Crystal record: Ti5WCu4 (P4/mmm)

This crystal was derived from Ti5WRu4 (P4/mmm) by replacing Ru by Cu.

We optimised the atoms and lattice with plane-wave PBEsol in VASP, keeping the symmetry. We then ran r2SCAN (VASP) on the result. For comparison we relaxed it with the machine-learned potential MACE-MPA-0.

Computing times, on virtual CPUs of a shared Intel Xeon server
Method | k-points | One run
PBEsol (VASP) | 11×11×2 | 3.9 min on 6 CPUs
r2SCAN (VASP) | 11×11×2 | 9.7 min on 8 CPUs
MACE-MPA-0 | n/a | under 1 s on 1 CPU
One run is the wall time to compute the 10-atom cell from scratch, at fixed geometry with those k-points, plus any analysis of its bands, orbitals and charges, which differs between methods.

A machine-learned potential finds that this structure, once disturbed, distorts and gains at least 8 meV per atom. The density of states is a broadened average over interpolated bands, and can be 20% or more from the value at the Fermi level itself. The spins were started parallel, and another order may lie lower.

Formation energy (eV/atom): PBEsol gives −0.047, MACE-MPA-0 gives −0.060
Spin moment per atom (μB): PBEsol gives 0.26, r2SCAN gives 0.35
Volume per atom (Å³): PBEsol gives 14.41, MACE-MPA-0 gives 14.90
Bulk modulus (GPa): MACE-MPA-0 gives 122
Density of states at E_F (states/eV per atom): PBEsol gives 1.02, r2SCAN gives 0.73

It has no band gap in PBEsol, and the states at the Fermi level are mainly Ti d.

At 0 K, MACE-MPA-0 finds it unstable, with imaginary vibration in a supercell of 40 atoms (down to 67i cm⁻¹).

{"space_group": "P4/mmm (No. 123)", "abc_angstrom": [3.109, 3.109, 14.905], "angles": [90, 90, 90], "sites": [["Ti", "1a", 0, 0, 0], ["Ti", "2g", 0, 0, 0.1969], ["Ti", "2g", 0, 0, 0.3991], ["Cu", "2h", 0.5, 0.5, 0.0992], ["Cu", "2h", 0.5, 0.5, 0.2967], ["W", "1d", 0.5, 0.5, 0.5]]}